Relaxed structures: Ga2Al3P5

One point defect at a time was put into Ga2Al3P5: Ga-on-Al antisite (site 1 of 2); Ga-on-Al antisite (site 2 of 2); P-on-Ga antisite. The perfect cell has 30 atoms. Its lattice was held, and the atoms relaxed.

Ga2Al3P5 (Imm2), relaxed in PBEsol (Quantum ESPRESSO):
{"group": "Imm2", "cell": {"a": 3.861, "b": 19.29, "c": 5.452}, "sites": [["Al", "2a", 0, 0, 0], ["Al", "4d", 0, 0.2, 0.9998], ["Ga", "4d", 0, 0.4003, 0.9998], ["P", "2b", 0, 0.5, 0.2502], ["P", "4d", 0, 0.1, 0.2504], ["P", "4d", 0, 0.3003, 0.2498]]}

A neutral Ga-on-Al antisite (site 1 of 2) in Ga2Al3P5 (Imm2), 30-atom cell, relaxed in PBEsol (Quantum ESPRESSO):
30
Lattice="-3.8613 0 -5.4522 7.7232 0 -5.4527 -1.9306 -9.645 -2.7261" pbc="T T T"
Ga 0 -7.717 -10.905
P -1.93 -7.716 -9.543
P 1.932 -7.716 -9.544
P 1.929 -3.853 -9.543
Al -1.929 -5.786 -8.179
Al 1.929 -5.785 -8.178
Al 5.793 -5.785 -8.177
Ga 1.931 -1.927 -8.179
Ga 5.791 -1.926 -8.175
P -3.86 -5.792 -6.815
P 0 -5.793 -6.813
P 3.861 -5.788 -6.814
P 0 -1.929 -6.819
P 3.861 -1.931 -6.817
Ga -3.862 -7.721 -5.452
Al -3.862 -3.858 -5.452
Al 0.001 -3.858 -5.453
Ga 3.862 -3.857 -5.453
Al 0 -0.001 -5.452
Al 3.862 -0.001 -5.451
Ga 0 -7.721 -5.45
P -1.932 -7.715 -4.09
P -1.931 -3.852 -4.087
P 1.934 -3.854 -4.091
P -1.931 -0.001 -4.089
P 1.93 0 -4.09
P 5.793 0.001 -4.09
Ga 1.932 -1.927 -2.729
P 0.001 -1.93 -1.367
Al 0 -0.001 -0.001

A neutral Ga-on-Al antisite (site 2 of 2) in Ga2Al3P5 (Imm2), 30-atom cell, relaxed in PBEsol (Quantum ESPRESSO):
30
Lattice="-3.8613 0 -5.4522 7.7232 0 -5.4527 -1.9306 -9.645 -2.7261" pbc="T T T"
Ga -0.001 -7.723 -10.901
Al 3.861 -3.858 -10.904
P -1.931 -7.719 -9.542
P 1.932 -7.716 -9.545
P 1.93 -3.851 -9.539
Al -1.93 -5.788 -8.176
Al 1.931 -5.787 -8.179
Al 5.792 -5.786 -8.178
Ga 1.929 -1.922 -8.175
P -3.862 -5.793 -6.814
P 0.001 -5.792 -6.813
P 3.861 -5.794 -6.813
P 0 -1.926 -6.816
P 3.862 -1.929 -6.819
Ga -3.86 -7.724 -5.453
Ga 0 -7.724 -5.452
Al 3.862 -3.858 -5.452
Ga 0.001 0 -5.453
Al 3.861 0 -5.454
Al 0 -3.857 -5.45
P -1.93 -7.715 -4.092
P -1.931 -3.852 -4.087
P 1.932 -3.853 -4.087
P -1.928 0 -4.094
P 1.929 0 -4.093
P 5.792 0 -4.09
Ga -1.93 -1.921 -2.727
Ga 1.931 -1.921 -2.725
P 0 -1.93 -1.366
Al 0.001 0 -0.002

A neutral P-on-Ga antisite in Ga2Al3P5 (Imm2), 30-atom cell, relaxed in PBEsol (Quantum ESPRESSO):
30
Lattice="-3.8613 0 -5.4522 7.7232 0 -5.4527 -1.9306 -9.645 -2.7261" pbc="T T T"
Ga 0 -7.721 -10.896
Ga 3.858 -7.722 -10.905
P -1.929 -7.707 -9.534
P 1.932 -7.719 -9.538
P 1.934 -3.861 -9.539
Al -1.939 -9.643 -8.186
Al -1.927 -5.783 -8.16
Al 1.93 -5.792 -8.168
Al 5.787 -5.789 -8.177
Ga 1.943 -1.926 -8.195
P -3.862 -9.644 -6.824
P -0.001 -9.623 -6.842
P 3.866 -9.642 -6.82
P -3.865 -5.796 -6.817
P 0.002 -5.795 -6.802
P 3.86 -5.789 -6.804
P 0.033 -1.932 -6.81
P 3.865 -1.93 -6.828
Al -3.863 -3.871 -5.453
Al 3.869 -3.849 -5.451
Al 3.871 -0.007 -5.459
Ga 0.004 -7.719 -5.436
Al -0.005 -3.856 -5.449
P -1.935 -7.716 -4.093
P -1.933 -3.858 -4.092
P 1.931 -3.857 -4.089
Al -1.93 -9.64 -2.73
Ga -1.939 -1.926 -2.744
P 1.926 -1.917 -2.727
P -0.032 -1.935 -1.356
